Relaxed structures: Mg2TiIr5B2

In Mg2TiIr5B2, one Ti atom in 4 was replaced by Zr, Nb or Ta. All runs used one cell of 40 atoms, in which the atoms and the lattice relaxed.

Zr substituting for Ti in Mg2TiIr5B2 (P4/mbm), 1 in 4, relaxed in r2SCAN:
{"group": "P4/m", "cell": {"a": 9.507, "c": 5.921}, "sites": [["B", "4j", 0.1244, 0.3768, 0], ["B", "4k", 0.1257, 0.3817, 0.5], ["Ir", "4i", 0, 0.5, 0.2484], ["Ir", "8l", 0.074, 0.2206, 0.2562], ["Ir", "8l", 0.2841, 0.4312, 0.2492], ["Mg", "4j", 0.1773, 0.6777, 0], ["Mg", "4k", 0.1787, 0.6748, 0.5], ["Ti", "1b", 0, 0, 0.5], ["Ti", "1c", 0.5, 0.5, 0], ["Ti", "1d", 0.5, 0.5, 0.5], ["Zr", "1a", 0, 0, 0]]}

Zr substituting for Ti in Mg2TiIr5B2 (P4/mbm), 1 in 4, relaxed in PBEsol:
{"group": "P4/m", "cell": {"a": 9.472, "c": 5.899}, "sites": [["B", "4j", 0.1246, 0.3764, 0], ["B", "4k", 0.1259, 0.3815, 0.5], ["Ir", "4i", 0, 0.5, 0.2483], ["Ir", "8l", 0.0735, 0.22, 0.2563], ["Ir", "8l", 0.2845, 0.4314, 0.2491], ["Mg", "4j", 0.1769, 0.6778, 0], ["Mg", "4k", 0.1785, 0.6748, 0.5], ["Ti", "1b", 0, 0, 0.5], ["Ti", "1c", 0.5, 0.5, 0], ["Ti", "1d", 0.5, 0.5, 0.5], ["Zr", "1a", 0, 0, 0]]}

Zr substituting for Ti in Mg2TiIr5B2 (P4/mbm), 1 in 4, relaxed in HSE06:
{"group": "P4/m", "cell": {"a": 9.482, "c": 5.891}, "sites": [["B", "4j", 0.1241, 0.3774, 0], ["B", "4k", 0.1253, 0.3815, 0.5], ["Ir", "4i", 0, 0.5, 0.2488], ["Ir", "8l", 0.0741, 0.2204, 0.2558], ["Ir", "8l", 0.2841, 0.4309, 0.2493], ["Mg", "4j", 0.1773, 0.6773, 0], ["Mg", "4k", 0.1784, 0.6749, 0.5], ["Ti", "1b", 0, 0, 0.5], ["Ti", "1c", 0.5, 0.5, 0], ["Ti", "1d", 0.5, 0.5, 0.5], ["Zr", "1a", 0, 0, 0]]}

Nb substituting for Ti in Mg2TiIr5B2 (P4/mbm), 1 in 4, relaxed in r2SCAN:
{"group": "P4/m", "cell": {"a": 9.488, "c": 5.902}, "sites": [["B", "4j", 0.1247, 0.3784, 0], ["B", "4k", 0.1252, 0.3802, 0.5], ["Ir", "4i", 0, 0.5, 0.2497], ["Ir", "8l", 0.0721, 0.2181, 0.2518], ["Ir", "8l", 0.2839, 0.4294, 0.2498], ["Mg", "4j", 0.178, 0.6761, 0], ["Mg", "4k", 0.1782, 0.6757, 0.5], ["Nb", "1a", 0, 0, 0], ["Ti", "1b", 0, 0, 0.5], ["Ti", "1c", 0.5, 0.5, 0], ["Ti", "1d", 0.5, 0.5, 0.5]]}

Nb substituting for Ti in Mg2TiIr5B2 (P4/mbm), 1 in 4, relaxed in PBEsol:
{"group": "P4/m", "cell": {"a": 9.455, "c": 5.88}, "sites": [["B", "4j", 0.1249, 0.378, 0], ["B", "4k", 0.1255, 0.38, 0.5], ["Ir", "4i", 0, 0.5, 0.2496], ["Ir", "8l", 0.0717, 0.2177, 0.252], ["Ir", "8l", 0.2844, 0.4297, 0.2498], ["Mg", "4j", 0.1777, 0.6762, 0], ["Mg", "4k", 0.178, 0.6756, 0.5], ["Nb", "1a", 0, 0, 0], ["Ti", "1b", 0, 0, 0.5], ["Ti", "1c", 0.5, 0.5, 0], ["Ti", "1d", 0.5, 0.5, 0.5]]}

Nb substituting for Ti in Mg2TiIr5B2 (P4/mbm), 1 in 4, relaxed in HSE06:
{"group": "P4/m", "cell": {"a": 9.461, "c": 5.874}, "sites": [["B", "4j", 0.1245, 0.3788, 0], ["B", "4k", 0.1249, 0.3802, 0.5], ["Ir", "4i", 0, 0.5, 0.2498], ["Ir", "8l", 0.072, 0.2179, 0.2516], ["Ir", "8l", 0.2838, 0.4293, 0.2499], ["Mg", "4j", 0.1781, 0.6759, 0], ["Mg", "4k", 0.1782, 0.6756, 0.5], ["Nb", "1a", 0, 0, 0], ["Ti", "1b", 0, 0, 0.5], ["Ti", "1c", 0.5, 0.5, 0], ["Ti", "1d", 0.5, 0.5, 0.5]]}

Ta substituting for Ti in Mg2TiIr5B2 (P4/mbm), 1 in 4, relaxed in r2SCAN:
{"group": "P4/m", "cell": {"a": 9.488, "c": 5.901}, "sites": [["B", "4j", 0.1247, 0.3784, 0], ["B", "4k", 0.1252, 0.3805, 0.5], ["Ir", "4i", 0, 0.5, 0.2497], ["Ir", "8l", 0.0721, 0.218, 0.2515], ["Ir", "8l", 0.2839, 0.4294, 0.2498], ["Mg", "4j", 0.178, 0.676, 0], ["Mg", "4k", 0.178, 0.676, 0.5], ["Ta", "1a", 0, 0, 0], ["Ti", "1b", 0, 0, 0.5], ["Ti", "1c", 0.5, 0.5, 0], ["Ti", "1d", 0.5, 0.5, 0.5]]}

Ta substituting for Ti in Mg2TiIr5B2 (P4/mbm), 1 in 4, relaxed in PBEsol:
{"group": "P4/m", "cell": {"a": 9.457, "c": 5.879}, "sites": [["B", "4j", 0.1249, 0.378, 0], ["B", "4k", 0.1255, 0.3804, 0.5], ["Ir", "4i", 0, 0.5, 0.2496], ["Ir", "8l", 0.0719, 0.2178, 0.2519], ["Ir", "8l", 0.2845, 0.4297, 0.2498], ["Mg", "4j", 0.1777, 0.6761, 0], ["Mg", "4k", 0.1778, 0.6758, 0.5], ["Ta", "1a", 0, 0, 0], ["Ti", "1b", 0, 0, 0.5], ["Ti", "1c", 0.5, 0.5, 0], ["Ti", "1d", 0.5, 0.5, 0.5]]}

Ta substituting for Ti in Mg2TiIr5B2 (P4/mbm), 1 in 4, relaxed in HSE06:
{"group": "P4/m", "cell": {"a": 9.462, "c": 5.874}, "sites": [["B", "4j", 0.1245, 0.3787, 0], ["B", "4k", 0.125, 0.3806, 0.5], ["Ir", "4i", 0, 0.5, 0.2498], ["Ir", "8l", 0.0722, 0.2181, 0.2516], ["Ir", "8l", 0.2839, 0.4294, 0.2499], ["Mg", "4j", 0.178, 0.6759, 0], ["Mg", "4k", 0.178, 0.6758, 0.5], ["Ta", "1a", 0, 0, 0], ["Ti", "1b", 0, 0, 0.5], ["Ti", "1c", 0.5, 0.5, 0], ["Ti", "1d", 0.5, 0.5, 0.5]]}
